Relaxed structures: Rb2TcF6

One point defect at a time was put into Rb2TcF6: Rb interstitial; Tc interstitial; Li interstitial. The perfect cell has 27 atoms. Its lattice was held, and the atoms relaxed.

Rb2TcF6 (P-3m1), relaxed in PBEsol:
{"group": "P-3m1", "cell": {"a": 5.94, "c": 4.793}, "sites": [["F", "6i", 0.1571, 0.3142, 0.7768], ["Rb", "2d", "1/3", "2/3", 0.2922], ["Tc", "1a", 0, 0, 0]]}

A neutral Rb interstitial in Rb2TcF6 (P-3m1), 27-atom cell, relaxed in PBEsol:
{"group": "P-1", "cell": {"a": 7.633, "b": 7.633, "c": 7.633, "alpha": 84.75, "beta": 84.75, "gamma": 84.75}, "sites": [["F", "2i", 0.0625, 0.8079, 0.8475], ["F", "2i", 0.0687, 0.3318, 0.4524], ["F", "2i", 0.0811, 0.8457, 0.1982], ["F", "2i", 0.2238, 0.4616, 0.1163], ["F", "2i", 0.2417, 0.0687, 0.9291], ["F", "2i", 0.2871, 0.6006, 0.4258], ["F", "2i", 0.3237, 0.1202, 0.2795], ["F", "2i", 0.3847, 0.259, 0.573], ["F", "2i", 0.4605, 0.5926, 0.7776], ["Rb", "1b", 0, 0, 0.5], ["Rb", "2i", 0.1248, 0.446, 0.7812], ["Rb", "2i", 0.3496, 0.8973, 0.6346], ["Rb", "2i", 0.4356, 0.7589, 0.1045], ["Tc", "1a", 0, 0, 0], ["Tc", "2i", 0.3031, 0.3675, 0.3442]]}

A neutral Rb interstitial in Rb2TcF6 (P-3m1), 27-atom cell, relaxed in r2SCAN:
{"group": "P-1", "cell": {"a": 7.621, "b": 7.621, "c": 7.621, "alpha": 85.18, "beta": 85.18, "gamma": 85.18}, "sites": [["F", "2i", 0.06, 0.8062, 0.8479], ["F", "2i", 0.0665, 0.3334, 0.4511], ["F", "2i", 0.0859, 0.8477, 0.1968], ["F", "2i", 0.2252, 0.4656, 0.1144], ["F", "2i", 0.2423, 0.07, 0.9245], ["F", "2i", 0.2888, 0.6028, 0.4287], ["F", "2i", 0.3206, 0.1248, 0.2747], ["F", "2i", 0.3805, 0.2584, 0.5744], ["F", "2i", 0.4607, 0.5885, 0.7764], ["Rb", "1b", 0, 0, 0.5], ["Rb", "2i", 0.1239, 0.4432, 0.7837], ["Rb", "2i", 0.3507, 0.8933, 0.6317], ["Rb", "2i", 0.4402, 0.7613, 0.1], ["Tc", "1a", 0, 0, 0], ["Tc", "2i", 0.3018, 0.3708, 0.3442]]}

A neutral Tc interstitial in Rb2TcF6 (P-3m1), 27-atom cell, relaxed in PBEsol:
28
Lattice="2.9702 5.1445 4.7929 -5.9403 0 4.7929 2.9702 -5.1445 4.7929" pbc="T T T"
F -1.156 -0.52 3.586
F 0.451 1.628 3.971
F 1.576 -0.805 4.053
Tc 0.078 0.042 4.983
F -4.64 0.606 5.115
F 2.862 3.484 5.073
F 1.654 -4.406 5.211
F -0.246 -1.627 5.921
F -1.421 0.864 5.869
Rb -3.193 -1.457 6.123
Rb 0.442 3.39 6.275
Rb 2.538 -2.27 6.356
F 1.271 0.574 6.417
F -2.951 -3.279 8.147
F -1.425 4.121 8.052
Rb -0.133 -3.425 8.175
F 3.968 -0.798 8.198
Rb -2.653 1.423 8.275
Rb 2.977 2.08 8.29
F -0.913 -0.665 8.566
F 0.139 1.819 9.041
F 1.46 -1.626 9.301
Tc 0.579 0.035 9.643
F 2.139 0.755 10.509
F -1.88 1.15 10.922
F -0.699 -2.277 11.065
Tc -0.728 -0.362 11.301
Tc -0.095 -0.07 13.521

A neutral Li interstitial in Rb2TcF6 (P-3m1), 27-atom cell, relaxed in PBEsol:
{"group": "R-3", "cell": {"a": 10.289, "c": 14.379}, "sites": [["F", "18f", 0.0012, 0.8506, 0.5898], ["F", "18f", 0.0017, 0.8401, 0.2516], ["F", "18f", 0.0019, 0.1596, 0.0739], ["Li", "3b", 0, 0, 0.5], ["Rb", "18f", 0.0011, 0.3388, 0.5726], ["Tc", "3a", 0, 0, 0], ["Tc", "6c", 0, 0, 0.3226]]}

A neutral Li interstitial in Rb2TcF6 (P-3m1), 27-atom cell, relaxed in r2SCAN:
{"group": "R-3", "cell": {"a": 10.315, "c": 14.265}, "sites": [["F", "18f", 0.0009, 0.8506, 0.5897], ["F", "18f", 0.0014, 0.8393, 0.2507], ["F", "18f", 0.0017, 0.1594, 0.0745], ["Li", "3b", 0, 0, 0.5], ["Rb", "18f", 0.0004, 0.3371, 0.5725], ["Tc", "3a", 0, 0, 0], ["Tc", "6c", 0, 0, 0.3215]]}
